Relaxed structures: CaSi

Biaxial strain was applied to CaSi in the (001) plane. Positive strain is tensile. The atoms and the rest of the lattice relaxed, so that the only stress is the imposed one.

CaSi (Cmcm), relaxed in optB86b-vdW (VASP):
{"group": "Cmcm", "cell": {"a": 4.507, "b": 10.663, "c": 3.884}, "sites": [["Ca", "4c", 0, 0.1392, 0.25], ["Si", "4c", 0, 0.4299, 0.25]]}

CaSi (Cmcm), relaxed in PBE+D3 (CP2K):
{"group": "Cmcm", "cell": {"a": 4.5, "b": 10.636, "c": 3.867}, "sites": [["Ca", "4c", 0, 0.1396, 0.25], ["Si", "4c", 0, 0.4301, 0.25]]}

CaSi (Cmcm), -0.8% biaxial strain in the (001) plane, relaxed in PBEsol (our DFT code):
{"group": "Cmcm", "cell": {"a": 4.438, "b": 10.569, "c": 3.879}, "sites": [["Ca", "4c", 0, 0.1395, 0.75], ["Si", "4c", 0, 0.4307, 0.75]]}

CaSi (Cmcm), -0.8% biaxial strain in the (001) plane, relaxed in optB86b-vdW (VASP):
{"group": "Cmcm", "cell": {"a": 4.471, "b": 10.578, "c": 3.899}, "sites": [["Ca", "4c", 0, 0.1392, 0.25], ["Si", "4c", 0, 0.4298, 0.25]]}

CaSi (Cmcm), -0.8% biaxial strain in the (001) plane, relaxed in PBE+D3 (CP2K):
{"group": "Cmcm", "cell": {"a": 4.464, "b": 10.551, "c": 3.881}, "sites": [["Ca", "4c", 0, 0.1396, 0.25], ["Si", "4c", 0, 0.43, 0.25]]}

CaSi (Cmcm), +0.8% biaxial strain in the (001) plane, relaxed in PBEsol (our DFT code):
{"group": "Cmcm", "cell": {"a": 4.51, "b": 10.739, "c": 3.85}, "sites": [["Ca", "4c", 0, 0.1393, 0.25], ["Si", "4c", 0, 0.4309, 0.25]]}

CaSi (Cmcm), +0.8% biaxial strain in the (001) plane, relaxed in optB86b-vdW (VASP):
{"group": "Cmcm", "cell": {"a": 4.543, "b": 10.748, "c": 3.87}, "sites": [["Ca", "4c", 0, 0.1391, 0.75], ["Si", "4c", 0, 0.43, 0.75]]}

CaSi (Cmcm), +0.8% biaxial strain in the (001) plane, relaxed in PBE+D3 (CP2K):
{"group": "Cmcm", "cell": {"a": 4.536, "b": 10.721, "c": 3.854}, "sites": [["Ca", "4c", 0, 0.1395, 0.75], ["Si", "4c", 0, 0.4302, 0.75]]}

CaSi (Cmcm), +1.6% biaxial strain in the (001) plane, relaxed in PBEsol (our DFT code):
{"group": "Cmcm", "cell": {"a": 4.546, "b": 10.825, "c": 3.837}, "sites": [["Ca", "4c", 0, 0.1391, 0.25], ["Si", "4c", 0, 0.431, 0.25]]}

CaSi (Cmcm), +1.6% biaxial strain in the (001) plane, relaxed in optB86b-vdW (VASP):
{"group": "Cmcm", "cell": {"a": 4.579, "b": 10.834, "c": 3.857}, "sites": [["Ca", "4c", 0, 0.139, 0.75], ["Si", "4c", 0, 0.4302, 0.75]]}

CaSi (Cmcm), +1.6% biaxial strain in the (001) plane, relaxed in r2SCAN (our DFT code):
{"group": "Cmcm", "cell": {"a": 4.618, "b": 10.861, "c": 3.877}, "sites": [["Ca", "4c", 0, 0.138, 0.25], ["Si", "4c", 0, 0.4316, 0.25]]}

CaSi (Cmcm), +1.6% biaxial strain in the (001) plane, relaxed in PBE+D3 (CP2K):
{"group": "Cmcm", "cell": {"a": 4.572, "b": 10.806, "c": 3.842}, "sites": [["Ca", "4c", 0, 0.1394, 0.25], ["Si", "4c", 0, 0.4304, 0.25]]}

CaSi (Cmcm), +1.6% biaxial strain in the (001) plane, other dimensions held, relaxed in PBEsol (our DFT code):
{"group": "Cmcm", "cell": {"a": 4.546, "b": 10.825, "c": 3.863}, "sites": [["Ca", "4c", 0, 0.1389, 0.25], ["Si", "4c", 0, 0.4312, 0.25]]}

CaSi (Cmcm), +1.6% biaxial strain in the (001) plane, other dimensions held, relaxed in optB86b-vdW (VASP):
{"group": "Cmcm", "cell": {"a": 4.579, "b": 10.834, "c": 3.884}, "sites": [["Ca", "4c", 0, 0.1388, 0.75], ["Si", "4c", 0, 0.4303, 0.75]]}

CaSi (Cmcm), +1.6% biaxial strain in the (001) plane, other dimensions held, relaxed in PBE+D3 (CP2K):
{"group": "Cmcm", "cell": {"a": 4.572, "b": 10.806, "c": 3.867}, "sites": [["Ca", "4c", 0, 0.1393, 0.25], ["Si", "4c", 0, 0.4305, 0.25]]}
